Relaxed structures: Fe7Ni

In Fe7Ni, one Fe atom in 28 (site 2 of 3) was replaced by Mn, Co or Au. All runs used one cell of 32 atoms, in which the atoms and the lattice relaxed.

Mn substituting for Fe (site 2 of 3) in Fe7Ni (I4/mmm), 1 in 28, spin-polarized, relaxed in PBEsol:
{"group": "I4mm", "cell": {"a": 5.581, "c": 22.496}, "sites": [["Fe", "2a", 0, 0, 0.2498], ["Fe", "2a", 0, 0, 0.3749], ["Fe", "2a", 0, 0, 0.6251], ["Fe", "2a", 0, 0, 0.7494], ["Fe", "2a", 0, 0, 0.8746], ["Fe", "4b", 0, 0.5, 0.0004], ["Fe", "4b", 0, 0.5, 0.125], ["Fe", "4b", 0, 0.5, 0.3752], ["Fe", "8c", 0.249, 0.249, 0.1866], ["Fe", "8c", 0.2491, 0.2491, 0.0634], ["Fe", "8c", 0.2497, 0.2497, 0.3129], ["Fe", "8c", 0.2499, 0.2499, 0.4371], ["Mn", "2a", 0, 0, 0.1249], ["Ni", "2a", 0, 0, 0.5003], ["Ni", "2a", 0, 0, 0.9998], ["Ni", "4b", 0, 0.5, 0.25]]}

Mn substituting for Fe (site 2 of 3) in Fe7Ni (I4/mmm), 1 in 28, spin-polarized, relaxed in r2SCAN:
{"group": "I4mm", "cell": {"a": 5.701, "c": 23.039}, "sites": [["Fe", "2a", 0, 0, 0.2493], ["Fe", "2a", 0, 0, 0.3744], ["Fe", "2a", 0, 0, 0.6256], ["Fe", "2a", 0, 0, 0.751], ["Fe", "2a", 0, 0, 0.8745], ["Fe", "4b", 0, 0.5, 0.1243], ["Fe", "4b", 0, 0.5, 0.3755], ["Fe", "4b", 0, 0.5, 0.4993], ["Fe", "8c", 0.2465, 0.2465, 0.6889], ["Fe", "8c", 0.2472, 0.2472, 0.5612], ["Fe", "8c", 0.2493, 0.2493, 0.9374], ["Fe", "8c", 0.2496, 0.2496, 0.3127], ["Mn", "2a", 0, 0, 0.1263], ["Ni", "2a", 0, 0, 0.0003], ["Ni", "2a", 0, 0, 0.4989], ["Ni", "4b", 0, 0.5, 0.2506]]}

Co substituting for Fe (site 2 of 3) in Fe7Ni (I4/mmm), 1 in 28, spin-polarized, relaxed in PBEsol:
{"group": "I4mm", "cell": {"a": 5.593, "c": 22.527}, "sites": [["Co", "2a", 0, 0, 0.1249], ["Fe", "2a", 0, 0, 0.25], ["Fe", "2a", 0, 0, 0.3749], ["Fe", "2a", 0, 0, 0.6251], ["Fe", "2a", 0, 0, 0.7502], ["Fe", "2a", 0, 0, 0.875], ["Fe", "4b", 0, 0.5, 0.1249], ["Fe", "4b", 0, 0.5, 0.3752], ["Fe", "4b", 0, 0.5, 0.4999], ["Fe", "8c", 0.2498, 0.2498, 0.0629], ["Fe", "8c", 0.2498, 0.2498, 0.3131], ["Fe", "8c", 0.2499, 0.2499, 0.6871], ["Fe", "8c", 0.25, 0.25, 0.9369], ["Ni", "2a", 0, 0, 0.5], ["Ni", "2a", 0, 0, 0], ["Ni", "4b", 0, 0.5, 0.25]]}

Co substituting for Fe (site 2 of 3) in Fe7Ni (I4/mmm), 1 in 28, spin-polarized, relaxed in r2SCAN:
{"group": "I4mm", "cell": {"a": 5.695, "c": 22.914}, "sites": [["Co", "2a", 0, 0, 0.1247], ["Fe", "2a", 0, 0, 0.2499], ["Fe", "2a", 0, 0, 0.3745], ["Fe", "2a", 0, 0, 0.6256], ["Fe", "2a", 0, 0, 0.7496], ["Fe", "2a", 0, 0, 0.8746], ["Fe", "4b", 0, 0.5, 0.0004], ["Fe", "4b", 0, 0.5, 0.1247], ["Fe", "4b", 0, 0.5, 0.3756], ["Fe", "8c", 0.2486, 0.2486, 0.0629], ["Fe", "8c", 0.2487, 0.2487, 0.1871], ["Fe", "8c", 0.2497, 0.2497, 0.4379], ["Fe", "8c", 0.25, 0.25, 0.312], ["Ni", "2a", 0, 0, 0.0001], ["Ni", "2a", 0, 0, 0.5006], ["Ni", "4b", 0, 0.5, 0.2496]]}

Au substituting for Fe (site 2 of 3) in Fe7Ni (I4/mmm), 1 in 28, spin-polarized, relaxed in PBEsol:
{"group": "I4mm", "cell": {"a": 5.624, "c": 22.836}, "sites": [["Au", "2a", 0, 0, 0.1248], ["Fe", "2a", 0, 0, 0.2507], ["Fe", "2a", 0, 0, 0.3749], ["Fe", "2a", 0, 0, 0.6255], ["Fe", "2a", 0, 0, 0.7533], ["Fe", "2a", 0, 0, 0.8746], ["Fe", "4b", 0, 0.5, 0.1249], ["Fe", "4b", 0, 0.5, 0.3752], ["Fe", "4b", 0, 0.5, 0.4982], ["Fe", "8c", 0.2406, 0.2406, 0.5596], ["Fe", "8c", 0.2406, 0.2406, 0.6906], ["Fe", "8c", 0.2478, 0.2478, 0.9358], ["Fe", "8c", 0.2486, 0.2486, 0.3142], ["Ni", "2a", 0, 0, 0.4949], ["Ni", "2a", 0, 0, 0.9995], ["Ni", "4b", 0, 0.5, 0.2524]]}

Au substituting for Fe (site 2 of 3) in Fe7Ni (I4/mmm), 1 in 28, spin-polarized, relaxed in r2SCAN:
{"group": "I4mm", "cell": {"a": 5.732, "c": 23.127}, "sites": [["Au", "2a", 0, 0, 0.1249], ["Fe", "2a", 0, 0, 0.2501], ["Fe", "2a", 0, 0, 0.3749], ["Fe", "2a", 0, 0, 0.6252], ["Fe", "2a", 0, 0, 0.7523], ["Fe", "2a", 0, 0, 0.8745], ["Fe", "4b", 0, 0.5, 0.1248], ["Fe", "4b", 0, 0.5, 0.3754], ["Fe", "4b", 0, 0.5, 0.4989], ["Fe", "8c", 0.2415, 0.2415, 0.6903], ["Fe", "8c", 0.2426, 0.2426, 0.5598], ["Fe", "8c", 0.2483, 0.2483, 0.3132], ["Fe", "8c", 0.2487, 0.2487, 0.9367], ["Ni", "2a", 0, 0, 0.4973], ["Ni", "2a", 0, 0, 0.9994], ["Ni", "4b", 0, 0.5, 0.2514]]}
